Relaxed structures: V6WO12

One point defect at a time was put into V6WO12: O vacancy (4-fold site); W-on-V antisite; O interstitial. The perfect cell has 38 atoms. Its lattice was held, and the atoms relaxed.

V6WO12 (R-3), spin-polarized, relaxed in r2SCAN+D3(BJ)-ATM:
{"group": "R-3", "cell": {"a": 8.92, "c": 8.277}, "sites": [["O", "18f", 0.0158, 0.8245, 0.8758], ["O", "18f", 0.0265, 0.8139, 0.3911], ["V", "18f", 0.0322, 0.785, 0.6392], ["W", "3a", 0, 0, 0]]}

A neutral O vacancy (4-fold site) in V6WO12 (R-3), 38-atom cell, spin-polarized, relaxed in r2SCAN:
37
Lattice="4.4669 -2.579 5.5325 -4.4669 -2.579 5.5325 0 -5.1579 -5.5325" pbc="T T T"
O 1.042 -6.55 -2.291
O 0.712 -3.505 -2.259
O -1.749 -5.427 -2.21
O 1.775 -4.959 -0.46
O -1.053 -3.777 -0.436
V 1.175 -6.827 -0.272
V -2.086 -5.541 -0.201
V 0.808 -3.253 -0.201
O -2.706 -7.451 0.894
O -0.693 -1.462 1.012
O 3.599 -6.403 1.074
O 0.877 -6.516 1.702
O -1.634 -5.274 1.783
O 0.722 -3.643 1.787
V 0.831 -8.413 2.506
V -3.238 -4.248 2.547
V 2.421 -2.774 2.534
W 0.01 -5.158 2.781
V -2.391 -7.437 2.99
V 3.235 -6.112 3.032
V -0.797 -1.962 2.955
O -0.722 -6.603 3.838
O 1.641 -5.1 3.818
O -0.908 -3.745 3.811
O 0.667 -8.866 4.424
O -3.534 -3.944 4.525
O 2.839 -2.656 4.484
W -0.017 -10.3 5.503
V -1.238 -3.481 5.727
V -0.833 -7.077 5.781
V 2.067 -4.984 5.756
O 1.071 -6.682 6.029
O -1.774 -5.344 6.017
O 0.708 -3.503 5.967
O -0.737 -6.802 7.833
O 1.785 -4.971 7.778
O -1.072 -3.668 7.798

A neutral O vacancy (4-fold site) in V6WO12 (R-3), 38-atom cell, spin-polarized, relaxed in PBEsol:
37
Lattice="4.4677 -2.5795 5.4295 -4.4677 -2.5795 5.4295 0 -5.1589 -5.4295" pbc="T T T"
O 0.976 -6.584 -2.25
O -1.718 -5.38 -2.19
O 0.779 -3.56 -2.243
O 1.756 -5.019 -0.433
O -1.008 -3.753 -0.442
V 1.163 -6.893 -0.256
V -2.117 -5.459 -0.223
V 0.874 -3.249 -0.2
O -2.708 -7.53 0.956
O -0.754 -1.443 1.028
O 3.618 -6.355 1.074
O 0.79 -6.552 1.622
O -1.624 -5.193 1.672
O 0.767 -3.66 1.713
O -0.986 -8.789 2.247
O 3.653 -4.186 2.268
V 0.934 -8.437 2.439
V -3.299 -4.329 2.472
V 2.388 -2.69 2.487
W -0.005 -5.157 2.728
V -0.856 -1.951 2.916
V -2.365 -7.537 2.965
V 3.279 -6.042 2.976
O -0.803 -6.553 3.812
O 1.635 -5.174 3.779
O -0.853 -3.694 3.79
O 0.759 -8.893 4.306
O -3.602 -3.985 4.382
O 2.828 -2.582 4.372
W 0.001 -10.3 5.41
V -1.185 -3.407 5.647
V -0.928 -7.059 5.69
V 2.103 -5.057 5.66
O 0.989 -6.711 5.896
O -1.769 -5.258 5.908
O 0.768 -3.551 5.852
O 1.79 -5.065 7.648

A neutral O vacancy (4-fold site) in V6WO12 (R-3), 38-atom cell, spin-polarized, relaxed in r2SCAN+D3(BJ)-ATM:
37
Lattice="4.4602 -2.5751 5.518 -4.4602 -2.5751 5.518 0 -5.1502 -5.518" pbc="T T T"
O 1.038 -6.534 -2.291
O 0.709 -3.5 -2.253
O -1.746 -5.419 -2.207
O 1.771 -4.952 -0.457
O -1.051 -3.775 -0.43
V 1.17 -6.818 -0.275
V -2.083 -5.538 -0.199
V 0.807 -3.246 -0.198
O -2.699 -7.433 0.89
O -0.692 -1.465 1.008
O 3.593 -6.392 1.075
O 0.879 -6.506 1.694
O -1.635 -5.275 1.782
O 0.72 -3.634 1.784
V 0.833 -8.398 2.498
V -3.232 -4.244 2.542
V 2.416 -2.765 2.526
W 0.011 -5.151 2.776
V -0.796 -1.961 2.947
V -2.385 -7.42 2.978
V 3.228 -6.101 3.025
O -0.718 -6.598 3.831
O 1.64 -5.093 3.812
O -0.912 -3.74 3.8
O 0.667 -8.851 4.41
O -3.523 -3.939 4.514
O 2.831 -2.65 4.47
W -0.018 -10.284 5.487
V 2.067 -4.98 5.743
V -1.238 -3.473 5.71
V -0.833 -7.069 5.768
O 0.707 -3.5 5.947
O 1.069 -6.677 6.012
O -1.77 -5.334 6
O -0.738 -6.788 7.816
O 1.781 -4.965 7.759
O -1.069 -3.659 7.777

A neutral W-on-V antisite in V6WO12 (R-3), 38-atom cell, spin-polarized, relaxed in r2SCAN:
38
Lattice="4.4669 -2.579 5.5325 -4.4669 -2.579 5.5325 0 -5.1579 -5.5325" pbc="T T T"
O 1.067 -6.528 -2.3
O -1.661 -5.462 -2.343
O 0.677 -3.527 -2.307
O -0.655 -6.811 -0.498
O -1.099 -3.751 -0.51
O 1.741 -4.914 -0.446
V 1.312 -6.801 -0.156
V -2.048 -5.433 -0.186
V 0.757 -3.229 -0.225
O -2.8 -7.603 1.005
O 3.509 -6.348 0.965
O -0.736 -1.495 1.016
O 1.017 -6.555 1.797
O -1.657 -5.302 1.766
O 0.568 -3.503 1.846
V 0.859 -8.457 2.545
V -3.271 -4.293 2.536
V 2.415 -2.804 2.567
W 0.022 -5.216 2.768
V 3.196 -6.095 2.927
W -0.736 -2.029 2.949
V -2.387 -7.432 2.97
O -0.747 -6.609 3.822
O 1.66 -5.007 3.762
O -0.925 -3.763 3.828
O 0.775 -8.832 4.475
O -3.588 -3.956 4.472
O 2.806 -2.682 4.51
W 0.021 -10.282 5.484
V 2.038 -4.95 5.72
V -0.867 -7.02 5.765
V -1.221 -3.497 5.806
O 1.048 -6.625 6.011
O -1.839 -5.326 6.05
O 0.735 -3.522 6.032
O -0.756 -6.807 7.803
O 1.816 -4.998 7.81
O -1.044 -3.694 7.85

A neutral W-on-V antisite in V6WO12 (R-3), 38-atom cell, spin-polarized, relaxed in r2SCAN+D3(BJ)-ATM:
38
Lattice="4.4602 -2.5751 5.518 -4.4602 -2.5751 5.518 0 -5.1502 -5.518" pbc="T T T"
O 1.067 -6.517 -2.293
O -1.658 -5.453 -2.337
O 0.673 -3.524 -2.304
O -0.651 -6.798 -0.493
O -1.097 -3.745 -0.509
O 1.736 -4.905 -0.443
V 1.314 -6.791 -0.155
V -2.046 -5.426 -0.186
V 0.754 -3.222 -0.224
O -2.794 -7.589 1.003
O 3.499 -6.338 0.96
O -0.734 -1.493 1.012
O 1.022 -6.547 1.795
O -1.656 -5.297 1.76
O 0.564 -3.495 1.84
V 0.857 -8.444 2.538
V -3.266 -4.288 2.527
V 2.409 -2.803 2.56
W 0.021 -5.207 2.761
V 3.186 -6.085 2.918
W -0.735 -2.027 2.943
V -2.383 -7.421 2.963
O -0.743 -6.603 3.812
O 1.659 -4.993 3.751
O -0.926 -3.761 3.821
O 0.774 -8.816 4.463
O -3.579 -3.949 4.458
O 2.801 -2.683 4.498
W 0.022 -10.267 5.469
V -0.866 -7.01 5.75
V 2.036 -4.94 5.704
V -1.221 -3.491 5.792
O 1.046 -6.614 5.992
O -1.836 -5.318 6.033
O 0.733 -3.516 6.015
O -0.755 -6.797 7.783
O 1.813 -4.992 7.791
O -1.043 -3.691 7.832

A neutral O interstitial in V6WO12 (R-3), 38-atom cell, spin-polarized, relaxed in r2SCAN:
{"group": "R3", "cell": {"a": 8.934, "c": 16.598}, "sites": [["O", "3a", 0, 0, 0.3625], ["O", "9b", 0.0135, 0.7715, 0.2976], ["O", "9b", 0.0298, 0.8204, 0.8047], ["O", "9b", 0.0442, 0.848, 0.5528], ["O", "9b", 0.1524, 0.4401, 0.3621], ["O", "9b", 0.1548, 0.4299, 0.113], ["O", "9b", 0.1551, 0.4739, 0.609], ["O", "9b", 0.1563, 0.464, 0.8664], ["O", "9b", 0.1617, 0.6779, 0.732], ["V", "9b", 0.0399, 0.7786, 0.1775], ["V", "9b", 0.0534, 0.8037, 0.6788], ["V", "9b", 0.1137, 0.4134, 0.4931], ["V", "9b", 0.1306, 0.4495, 0.9856], ["W", "3a", 0, 0, 0.0023], ["W", "3a", 0, 0, 0.4815]]}

A neutral O interstitial in V6WO12 (R-3), 38-atom cell, spin-polarized, relaxed in PBEsol:
{"group": "R3", "cell": {"a": 8.935, "c": 16.289}, "sites": [["O", "3a", 0, 0, 0.3631], ["O", "9b", 0.0095, 0.191, 0.9392], ["O", "9b", 0.0217, 0.8191, 0.8047], ["O", "9b", 0.0227, 0.7787, 0.2982], ["O", "9b", 0.0481, 0.8472, 0.5555], ["O", "9b", 0.1385, 0.4399, 0.3623], ["O", "9b", 0.1541, 0.424, 0.1138], ["O", "9b", 0.1618, 0.6874, 0.7297], ["O", "9b", 0.163, 0.4695, 0.865], ["V", "9b", 0.0358, 0.8004, 0.6824], ["V", "9b", 0.0418, 0.778, 0.1748], ["V", "9b", 0.1061, 0.4129, 0.4939], ["V", "9b", 0.1346, 0.4458, 0.9857], ["W", "3a", 0, 0, 0.0003], ["W", "3a", 0, 0, 0.4845]]}

A neutral O interstitial in V6WO12 (R-3), 38-atom cell, spin-polarized, relaxed in r2SCAN+D3(BJ)-ATM:
{"group": "R3", "cell": {"a": 8.92, "c": 16.554}, "sites": [["O", "3a", 0, 0, 0.3622], ["O", "9b", 0.0131, 0.771, 0.2976], ["O", "9b", 0.0299, 0.8207, 0.8048], ["O", "9b", 0.0447, 0.8483, 0.5529], ["O", "9b", 0.1528, 0.44, 0.3622], ["O", "9b", 0.1547, 0.4733, 0.6091], ["O", "9b", 0.1552, 0.4296, 0.1128], ["O", "9b", 0.1563, 0.4643, 0.8663], ["O", "9b", 0.1618, 0.678, 0.7321], ["V", "9b", 0.0395, 0.7782, 0.1775], ["V", "9b", 0.054, 0.804, 0.6787], ["V", "9b", 0.1136, 0.4129, 0.493], ["V", "9b", 0.1304, 0.4495, 0.9856], ["W", "3a", 0, 0, 0.0023], ["W", "3a", 0, 0, 0.4813]]}
